Sr2Sb2O7 (C2/m)

Sr2Sb2O7 was derived from Sr2V2O7 (C2/m) by replacing V by Sb.

Structure relaxed by HSE06 in the program VASP. Relaxed separately: r2SCAN (VASP) and the machine-learned potential PET-OMat-S.

Computing times, on virtual CPUs of a shared Intel Xeon server
Method | k-points | One run
HSE06 (VASP) | 3×3×3 | 6.7 min on 12 CPUs
r2SCAN (VASP) | 5×5×5 | 5.3 min on 2 CPUs
sX-LDA (VASP) | 3×3×3 | 5.2 min on 12 CPUs
HSE06+BSE (VASP) | 4×4×5 | 15 min on 16 CPUs
PET-OMat-S | n/a | under 1 s on 1 CPU
One run is the wall time to compute the 11-atom cell from scratch, at fixed geometry with those k-points, plus any analysis of its bands, orbitals and charges, which differs between methods. Semilocal runs correct the energies, forces and stresses of HSE06 (VASP) for a coarse k-mesh, and a single run's time leaves them out. The time of a method with +BSE in its name includes its semilocal bands and screening, but not the run whose gap it borrows.

The cell's proportions changed by 25% as it relaxed. Spin-orbit coupling is left out of the properties listed below, though the crystal holds Sb. The HSE06 k-mesh is coarse, which can put its gap about 0.05 eV off.

Band gap (eV): HSE06 gives 4.19, r2SCAN gives 2.94
Formation energy (eV/atom): HSE06 gives −2.031, r2SCAN gives −2.182
Volume per atom (Å³): HSE06 gives 18.04, r2SCAN gives 18.03, PET-OMat-S gives 18.58
Bulk modulus (GPa): PET-OMat-S gives 72
Harmonic-mean electron mass (m_e): HSE06 gives 0.492, r2SCAN gives 0.501
Harmonic-mean hole mass (m_e): HSE06 gives 2.14, r2SCAN gives 2.17

In HSE06 the gap is indirect; the conduction edge is mainly Sb s and O p. TASK in the program GPAW has no result, as it didn't converge within the allowed steps. Excitons were added by the Bethe-Salpeter equation (HSE06+BSE, in VASP), on r2SCAN bands moved rigidly to the gap of HSE06. In tests, such excitons' binding energies lay 10 to 90% above those of published calculations. The ions are held still. In a polar crystal their screening weakens the real binding, at times severalfold if it is well under 1 eV. The equation's k-mesh and limited bands can put its refractive index 5% off, or 10% near the absorption edge. HSE06's gap is often 1 to 3 eV too narrow in a wide-gap crystal, and about 1 eV in a thin film, which puts the excitons too low by as much, and an index up to 15% too high. In HSE06+BSE, the lowest direct exciton's binding energy is 1.31 eV, the lowest bright exciton's energy is 3.26 eV and the mean refractive index at 589 nm is 1.88. The binding energy counts from the smallest direct gap, and that exciton is dark or weak.

At 0 K, PET-OMat-S finds no imaginary vibration at the zone centre.

data_Sr2Sb2O7
_symmetry_space_group_name_H-M 'C2/m'
_symmetry_Int_Tables_number 12
_cell_length_a 6.84
_cell_length_b 10.562
_cell_length_c 5.616
_cell_angle_alpha 90
_cell_angle_beta 102.03
_cell_angle_gamma 90
loop_
_atom_site_label
_atom_site_fract_x
_atom_site_fract_y
_atom_site_fract_z
O1 0 0 0.5
O2 0.5695 0 0.2993
O3 0.2244 0.1512 0.2149
Sb1 0.2507 0 0.3903
Sr1 0 0.3096 0

Sr has 6 O at 2.42 to 2.60 Å; Sb has 5 O at 1.87 to 2.34 Å.